Crystal record: KNaLi2Ti2Cr2Se8 (C2/m)

This crystal was derived from Na2TiCrSe4 (P2/m) by making a 1 + 1 superlattice of Na and Li (010) planes ({11-20} on the underlying hexagonal axes), then replacing 50% of the Na by K in an ordered pattern.

We optimised the atoms and lattice with plane-wave r2SCAN in VASP, keeping the symmetry. We then ran the hybrid HSE06 (VASP) on the result.

Computing times, on virtual CPUs of a shared Intel Xeon server
Method | k-points | One run
r2SCAN (VASP) | 5×5×5 | not given
r2SCAN (GPAW) | 5×5×5 | 33 min on 8 CPUs
MS0 (VASP) | 5×5×5 | not given
HSE06 (VASP) | 3×3×3 | not given
PBEsol+DMFT (w2dynamics) | 6×6×4 | not given
One run is the wall time to compute the 16-atom cell from scratch, at fixed geometry with those k-points, plus any analysis of its bands, orbitals and charges, which differs between methods. DMFT's k-points and times are for primitive cells, which can have fewer atoms, and one run covers its bands and all the iterations of its loop.

Bulk KNaLi2Ti2Cr2Se8 was computed with parallel spins. At its relaxed geometry under PBEsol, one antiparallel start ends about 25 meV per magnetic atom higher, and no other order was tried.

data_KNaLi2Ti2Cr2Se8
_symmetry_space_group_name_H-M 'C2/m'
_symmetry_Int_Tables_number 12
_cell_length_a 13.124
_cell_length_b 7.562
_cell_length_c 8.053
_cell_angle_alpha 90
_cell_angle_beta 122.84
_cell_angle_gamma 90
loop_
_atom_site_label
_atom_site_fract_x
_atom_site_fract_y
_atom_site_fract_z
Li1 0.25 0.25 0
K1 0 0.5 0
Na1 0 0 0
Ti1 0.25 0.25 0.5
Cr1 0 0 0.5
Cr2 0 0.5 0.5
Se1 0.0093 0.2446 0.2949
Se2 0.2653 0 0.2829
Se3 0.2299 0 0.7119

Property | r2SCAN | HSE06
Band gap (eV) | 0.05 | 1.12
Formation energy (eV/atom) | −1.221 | n/a
Spin moment per atom (μB) | 0.50 | 0.50
Volume per atom (Å³) | 20.98 | n/a

The r2SCAN gap is so narrow that the bands may be crossed or inverted. With 7×7×7 k-points in place of 5×5×5, r2SCAN gives a band gap of 0.00 eV. Dynamical mean-field theory (PBEsol+DMFT in w2dynamics; U = 4.5 eV and J = 0.7 eV on Cr d; U = 3.7 eV and J = 0.57 eV on Ti d; a static U of 3 eV on Se p) describes the paramagnet at 600 K. Such results depend on U and J, and some true Mott insulators stay metals. The paramagnet is a metal whose carriers scatter off the localised d electrons of Cr, so no mass enhancement is given. It has unscreened d moments of up to 3.4 μB.

At 0 K, the machine-learned potential SevenNet-0 finds it unstable, with imaginary vibration at the zone centre (down to 29i cm⁻¹). Its r2SCAN energy of mixing from NaLiTiCrSe4 and KLiTiCrSe4 in the P2/m structure is +4 meV/atom.